Relaxed structures: NaN3

In NaN3, one N atom in 39 (4-fold site) was replaced by C, O or P. All runs used one cell of 52 atoms, in which the atoms and the lattice relaxed.

NaN3 (R-3m), relaxed in r2SCAN:
{"group": "R-3m", "cell": {"a": 3.611, "c": 15.253}, "sites": [["N", "3b", 0, 0, 0.5], ["N", "6c", 0, 0, 0.4231], ["Na", "3a", 0, 0, 0]]}

NaN3 (R-3m), relaxed in r2SCAN+D3(BJ)-ATM:
{"group": "R-3m", "cell": {"a": 3.578, "c": 15.266}, "sites": [["N", "3b", 0, 0, 0.5], ["N", "6c", 0, 0, 0.4232], ["Na", "3a", 0, 0, 0]]}

C substituting for N (4-fold site) in NaN3 (R-3m), 1 in 39, spin-polarized, relaxed in r2SCAN:
{"group": "R3", "cell": {"a": 13.006, "c": 15.335}, "sites": [["C", "3a", 0, 0, 0.9556], ["N", "3a", 0, 0, 0.7973], ["N", "3a", 0, 0, 0.8764], ["N", "9b", 0.0266, 0.5907, 0.629], ["N", "9b", 0.0278, 0.5907, 0.5525], ["N", "9b", 0.0288, 0.5905, 0.476], ["N", "9b", 0.051, 0.1798, 0.2965], ["N", "9b", 0.0517, 0.1808, 0.22], ["N", "9b", 0.0523, 0.1818, 0.1435], ["N", "9b", 0.1035, 0.361, 0.6278], ["N", "9b", 0.1038, 0.3615, 0.5513], ["N", "9b", 0.104, 0.3617, 0.4748], ["N", "9b", 0.1796, 0.1287, 0.4736], ["N", "9b", 0.1808, 0.1292, 0.5501], ["N", "9b", 0.1817, 0.1296, 0.6266], ["Na", "3a", 0, 0, 0.385], ["Na", "9b", 0.0247, 0.5892, 0.0519], ["Na", "9b", 0.0521, 0.1814, 0.7147], ["Na", "9b", 0.1023, 0.3584, 0.0519], ["Na", "9b", 0.1804, 0.1287, 0.0548]]}

C substituting for N (4-fold site) in NaN3 (R-3m), 1 in 39, spin-polarized, relaxed in PBEsol:
{"group": "R3", "cell": {"a": 13.112, "c": 15.326}, "sites": [["C", "3a", 0, 0, 0.9664], ["N", "3a", 0, 0, 0.0462], ["N", "3a", 0, 0, 0.1255], ["N", "9b", 0.0277, 0.4369, 0.6282], ["N", "9b", 0.0282, 0.4373, 0.7051], ["N", "9b", 0.0285, 0.4375, 0.782], ["N", "9b", 0.0511, 0.8714, 0.4498], ["N", "9b", 0.0516, 0.8708, 0.3729], ["N", "9b", 0.0521, 0.8703, 0.296], ["N", "9b", 0.103, 0.7427, 0.6272], ["N", "9b", 0.1038, 0.7428, 0.7041], ["N", "9b", 0.1046, 0.743, 0.781], ["N", "9b", 0.1798, 0.0512, 0.6261], ["N", "9b", 0.181, 0.0517, 0.703], ["N", "9b", 0.182, 0.0522, 0.7799], ["Na", "3a", 0, 0, 0.5381], ["Na", "9b", 0.0249, 0.4355, 0.2046], ["Na", "9b", 0.0515, 0.8718, 0.8686], ["Na", "9b", 0.102, 0.7439, 0.2046], ["Na", "9b", 0.1813, 0.0521, 0.2081]]}

C substituting for N (4-fold site) in NaN3 (R-3m), 1 in 39, spin-polarized, relaxed in r2SCAN+D3(BJ)-ATM:
{"group": "R3", "cell": {"a": 12.887, "c": 15.351}, "sites": [["C", "3a", 0, 0, 0.2756], ["N", "3a", 0, 0, 0.3546], ["N", "3a", 0, 0, 0.4337], ["N", "9b", 0.0277, 0.4369, 0.9364], ["N", "9b", 0.0282, 0.4372, 0.0128], ["N", "9b", 0.0285, 0.4373, 0.0891], ["N", "9b", 0.0509, 0.8713, 0.7571], ["N", "9b", 0.0516, 0.8708, 0.6807], ["N", "9b", 0.0523, 0.8705, 0.6043], ["N", "9b", 0.1025, 0.7425, 0.9351], ["N", "9b", 0.1038, 0.7425, 0.0115], ["N", "9b", 0.105, 0.7426, 0.0879], ["N", "9b", 0.1798, 0.0509, 0.9344], ["N", "9b", 0.1808, 0.0516, 0.0107], ["N", "9b", 0.1817, 0.0523, 0.0871], ["Na", "3a", 0, 0, 0.8458], ["Na", "9b", 0.025, 0.4355, 0.5122], ["Na", "9b", 0.0518, 0.8712, 0.1758], ["Na", "9b", 0.1022, 0.7443, 0.5122], ["Na", "9b", 0.1815, 0.0522, 0.5162]]}

O substituting for N (4-fold site) in NaN3 (R-3m), 1 in 39, spin-polarized, relaxed in r2SCAN (doubtful: the cell's symmetry or starting geometry may have kept it from a lower structure):
{"group": "R3", "cell": {"a": 12.995, "c": 15.264}, "sites": [["N", "3a", 0, 0, 0.0338], ["N", "3a", 0, 0, 0.1122], ["N", "9b", 0.0254, 0.4354, 0.7825], ["N", "9b", 0.0266, 0.4366, 0.7056], ["N", "9b", 0.0279, 0.4378, 0.6287], ["N", "9b", 0.0512, 0.8716, 0.4494], ["N", "9b", 0.0514, 0.8718, 0.3725], ["N", "9b", 0.0515, 0.8719, 0.2957], ["N", "9b", 0.1031, 0.7428, 0.782], ["N", "9b", 0.1035, 0.7428, 0.7052], ["N", "9b", 0.104, 0.7429, 0.6283], ["N", "9b", 0.1786, 0.051, 0.7825], ["N", "9b", 0.1791, 0.0512, 0.7056], ["N", "9b", 0.1796, 0.0513, 0.6288], ["Na", "3a", 0, 0, 0.5388], ["Na", "9b", 0.0253, 0.4357, 0.2055], ["Na", "9b", 0.052, 0.8704, 0.871], ["Na", "9b", 0.1025, 0.7439, 0.2056], ["Na", "9b", 0.1796, 0.0513, 0.2056], ["O", "3a", 0, 0, 0.9517]]}

O substituting for N (4-fold site) in NaN3 (R-3m), 1 in 39, spin-polarized, relaxed in PBEsol (doubtful: the cell's symmetry or starting geometry may have kept it from a lower structure):
{"group": "R3", "cell": {"a": 13.106, "c": 15.264}, "sites": [["N", "3a", 0, 0, 0.5793], ["N", "3a", 0, 0, 0.6576], ["N", "9b", 0.0281, 0.591, 0.3209], ["N", "9b", 0.0281, 0.5908, 0.3982], ["N", "9b", 0.0282, 0.5912, 0.2437], ["N", "9b", 0.051, 0.1783, 0.9094], ["N", "9b", 0.0511, 0.179, 0.9867], ["N", "9b", 0.0512, 0.1796, 0.0639], ["N", "9b", 0.1023, 0.3594, 0.2429], ["N", "9b", 0.1035, 0.3605, 0.3201], ["N", "9b", 0.1047, 0.3617, 0.3974], ["N", "9b", 0.1796, 0.1284, 0.2423], ["N", "9b", 0.1797, 0.1283, 0.3195], ["N", "9b", 0.1797, 0.1283, 0.3968], ["Na", "3a", 0, 0, 0.1535], ["Na", "9b", 0.0251, 0.5891, 0.8201], ["Na", "9b", 0.0514, 0.1801, 0.4859], ["Na", "9b", 0.1023, 0.3585, 0.8202], ["Na", "9b", 0.183, 0.1305, 0.8223], ["O", "3a", 0, 0, 0.7391]]}

O substituting for N (4-fold site) in NaN3 (R-3m), 1 in 39, spin-polarized, relaxed in r2SCAN+D3(BJ)-ATM (doubtful: the cell's symmetry or starting geometry may have kept it from a lower structure):
{"group": "R3", "cell": {"a": 12.873, "c": 15.279}, "sites": [["N", "3a", 0, 0, 0.3417], ["N", "3a", 0, 0, 0.42], ["N", "9b", 0.0253, 0.4352, 0.0901], ["N", "9b", 0.0266, 0.4366, 0.0134], ["N", "9b", 0.0281, 0.4381, 0.9366], ["N", "9b", 0.0512, 0.8715, 0.757], ["N", "9b", 0.0514, 0.8717, 0.6802], ["N", "9b", 0.0515, 0.8719, 0.6035], ["N", "9b", 0.1033, 0.7427, 0.0895], ["N", "9b", 0.1036, 0.7429, 0.0128], ["N", "9b", 0.1041, 0.743, 0.936], ["N", "9b", 0.1786, 0.051, 0.09], ["N", "9b", 0.1791, 0.0512, 0.0133], ["N", "9b", 0.1795, 0.0513, 0.9365], ["Na", "3a", 0, 0, 0.8466], ["Na", "9b", 0.0253, 0.4357, 0.5132], ["Na", "9b", 0.052, 0.8703, 0.1785], ["Na", "9b", 0.1025, 0.7438, 0.5134], ["Na", "9b", 0.1797, 0.0513, 0.5134], ["O", "3a", 0, 0, 0.2597]]}

P substituting for N (4-fold site) in NaN3 (R-3m), 1 in 39, relaxed in r2SCAN:
{"group": "R3", "cell": {"a": 13.197, "c": 15.329}, "sites": [["N", "3a", 0, 0, 0.1446], ["N", "3a", 0, 0, 0.2207], ["N", "9b", 0.0226, 0.4322, 0.7052], ["N", "9b", 0.0254, 0.4322, 0.7817], ["N", "9b", 0.0282, 0.432, 0.8582], ["N", "9b", 0.0493, 0.8705, 0.5271], ["N", "9b", 0.0512, 0.8692, 0.4505], ["N", "9b", 0.053, 0.8681, 0.374], ["N", "9b", 0.0931, 0.7398, 0.7012], ["N", "9b", 0.1005, 0.7372, 0.7773], ["N", "9b", 0.1078, 0.7348, 0.8535], ["N", "9b", 0.178, 0.0471, 0.7039], ["N", "9b", 0.1795, 0.0504, 0.7804], ["N", "9b", 0.1805, 0.0534, 0.857], ["Na", "3a", 0, 0, 0.615], ["Na", "9b", 0.0237, 0.438, 0.2818], ["Na", "9b", 0.0586, 0.8585, 0.9398], ["Na", "9b", 0.1087, 0.7502, 0.2801], ["Na", "9b", 0.183, 0.0516, 0.2877], ["P", "3a", 0, 0, 0.042]]}

P substituting for N (4-fold site) in NaN3 (R-3m), 1 in 39, relaxed in PBEsol:
{"group": "R3", "cell": {"a": 13.304, "c": 15.305}, "sites": [["N", "3a", 0, 0, 0.3737], ["N", "3a", 0, 0, 0.4503], ["N", "9b", 0.0225, 0.4323, 0.9355], ["N", "9b", 0.0252, 0.4325, 0.0125], ["N", "9b", 0.0278, 0.4326, 0.0894], ["N", "9b", 0.0498, 0.8707, 0.7583], ["N", "9b", 0.0512, 0.8692, 0.6812], ["N", "9b", 0.0524, 0.8678, 0.6043], ["N", "9b", 0.0942, 0.7397, 0.9315], ["N", "9b", 0.1009, 0.7375, 0.0081], ["N", "9b", 0.1075, 0.7353, 0.0849], ["N", "9b", 0.1781, 0.0477, 0.9345], ["N", "9b", 0.1793, 0.0502, 0.0115], ["N", "9b", 0.1802, 0.0525, 0.0886], ["Na", "3a", 0, 0, 0.8459], ["Na", "9b", 0.0238, 0.4376, 0.5127], ["Na", "9b", 0.0587, 0.8582, 0.1708], ["Na", "9b", 0.1082, 0.7496, 0.5112], ["Na", "9b", 0.1826, 0.0512, 0.5181], ["P", "3a", 0, 0, 0.2704]]}

P substituting for N (4-fold site) in NaN3 (R-3m), 1 in 39, relaxed in r2SCAN+D3(BJ)-ATM:
{"group": "R3", "cell": {"a": 13.075, "c": 15.337}, "sites": [["N", "3a", 0, 0, 0.3751], ["N", "3a", 0, 0, 0.4511], ["N", "9b", 0.023, 0.4324, 0.9361], ["N", "9b", 0.0257, 0.432, 0.0125], ["N", "9b", 0.0283, 0.4314, 0.089], ["N", "9b", 0.0489, 0.8703, 0.7578], ["N", "9b", 0.0512, 0.8693, 0.6813], ["N", "9b", 0.0533, 0.8685, 0.6049], ["N", "9b", 0.0925, 0.7396, 0.932], ["N", "9b", 0.1003, 0.7368, 0.008], ["N", "9b", 0.108, 0.7342, 0.0841], ["N", "9b", 0.1778, 0.0466, 0.9348], ["N", "9b", 0.1792, 0.0504, 0.0112], ["N", "9b", 0.1804, 0.054, 0.0878], ["Na", "3a", 0, 0, 0.8458], ["Na", "9b", 0.0236, 0.4382, 0.5126], ["Na", "9b", 0.0587, 0.8586, 0.1703], ["Na", "9b", 0.109, 0.7507, 0.5108], ["Na", "9b", 0.1833, 0.052, 0.5185], ["P", "3a", 0, 0, 0.2726]]}
